Crystal record: AgZnVS4 (I-4)

AgZnVS4 was derived from AgZnVO4 (I-4) by replacing O by S.

Method
We optimised the atoms and lattice with plane-wave PBEsol in our DFT code, keeping the symmetry. We then ran the hybrid HSE06 (our DFT code) on the result. For comparison we relaxed it with local-orbital PBEsol+U (SIESTA; U = 2.5 eV on V 3d) and the machine-learned potential PET-OMAD-S.

Computing times, on virtual CPUs of a shared AMD EPYC server
Method | k-points | One run
PBEsol (our DFT code) | 6×6×6 | 35 s on 1 CPU
PBEsol+U (SIESTA) | 6×6×6 | not given
r2SCAN (our DFT code) | 6×6×6 | 34 s on 1 CPU
TASK (VASP) | 6×6×6 | not given
B3PW91 (VASP) | 4×4×4 | not given
HSE06 (our DFT code) | 4×4×4 | 90 s on 1 CPU
PET-OMAD-S | n/a | under 1 s on 1 CPU
PBEsol+DMFT (w2dynamics) | 6×6×6 | not given
One run is the wall time to compute the 7-atom cell from scratch, at fixed geometry with those k-points, plus any analysis of its bands, orbitals and charges, which differs between methods. DMFT's k-points and times are for primitive cells, which can have fewer atoms, and one run covers its bands and all the iterations of its loop.

The formation energy's elemental references include the S8 molecule.

Structure
Tetragonal, I-4 (No. 82), with a = 5.517 Å, c = 10.040 Å
S 8g (0.278, 0.247, 0.1369)
V 2d (1/2, 0, 1/4)
Zn 2b (0, 0, 1/2)
Ag 2a (0, 0, 0)

V has 4 S at 2.16 Å; Zn has 4 S at 2.31 Å; Ag has 4 S at 2.47 Å.

Properties
Band gap (eV): PBEsol gives 0.23, HSE06 gives 1.11, PBEsol+U gives 0.49
Formation energy (eV/atom): PBEsol gives −0.547
Volume per atom (Å³): PBEsol gives 21.83, PBEsol+U gives 21.95, PET-OMAD-S gives 21.80
Bulk modulus (GPa): PBEsol gives 32, PET-OMAD-S gives 30
Harmonic-mean electron mass (m_e): PBEsol+U gives 0.526
Harmonic-mean hole mass (m_e): PBEsol+U gives 1.11
Shear modulus (GPa): PBEsol gives 13, PET-OMAD-S gives 12
Debye temperature from elasticity (K): PBEsol gives 216, PET-OMAD-S gives 214

The hybrid B3PW91 in the program VASP disagrees on the band gap, giving 1.47 eV. r2SCAN in our DFT code disagrees on the formation energy, giving −0.704 eV/atom. Dynamical mean-field theory (PBEsol+DMFT in w2dynamics; U = 5.8 eV and J = 0.64 eV on V d; a static U of 3 eV on S p) describes the paramagnet at 600 K. Such results depend on U and J, and a gap is typically 0.6 eV off. The paramagnet is an insulator, whose states are 5% V d just below the gap and 70% just above. It has a gap of about 0.4 eV and no large unscreened d moment.

Stability
At 0 K, PBEsol finds no imaginary vibration at the zone centre.